Relaxed structures: Si3C2Ge

The amount of B in Si3C2Ge was varied, by putting it in place of one C atom in cells of 30 and 12 atoms. In each cell the atoms and the lattice relaxed.

B substituting for C in Si3C2Ge (Imm2), 10% B, relaxed in PBEsol (GPAW):
30
Lattice="-4.734 5.0917 -2.4566 4.7457 5.1043 2.4594 6.3213 0.0062 -4.919" pbc="T T T"
Si 3.148 5.108 -5.773
Si -0.098 5.035 -5.714
C 3.144 3.334 -4.993
C 3.205 6.886 -4.965
Si 4.745 3.088 -3.949
Si 1.596 3.153 -3.854
Si 4.771 7.072 -3.897
Si 7.88 3.172 -3.845
Si 7.902 7.05 -3.849
Si 1.645 7.063 -3.836
Ge 4.752 5.071 -2.703
C 1.529 1.814 -2.471
B 4.745 1.761 -2.478
Ge -1.517 5.117 -2.53
Ge 1.852 5.11 -2.494
Ge 7.691 5.099 -2.469
C 4.749 8.376 -2.486
C 1.601 8.406 -2.449
Si -0.019 1.988 -1.373
Si 3.12 1.991 -1.38
Si 0.017 8.218 -1.369
Si 3.174 8.252 -1.379
Si 0.127 5.111 -0.86
Si 3.475 5.098 -0.611
Si 6.007 5.11 -0.624
C 0.025 3.363 -0.066
C 3.147 3.312 0.028
C 0.038 6.856 -0.033
C 3.158 6.911 -0.008
Ge 4.645 5.103 2.378

B substituting for C in Si3C2Ge (Imm2), 25% B, relaxed in PBEsol (GPAW):
12
Lattice="3.195 -0.0015 -4.9602 3.1985 0.002 4.9624 1.5989 -5.1076 2.4794" pbc="T T T"
Si 3.19 -1.967 -1.422
Ge 3.225 -0.01 -0.104
B 3.198 -3.354 -0.011
Si 1.579 -3.104 1.091
Si 4.816 -3.142 1.095
Si 4.773 -0.067 1.708
C 4.8 -1.806 2.466
C 1.593 -1.727 2.461
Si 3.204 -1.967 3.55
Si 3.22 -5.078 4.145
C 3.199 -3.319 4.948
Ge 4.766 -5.097 7.364
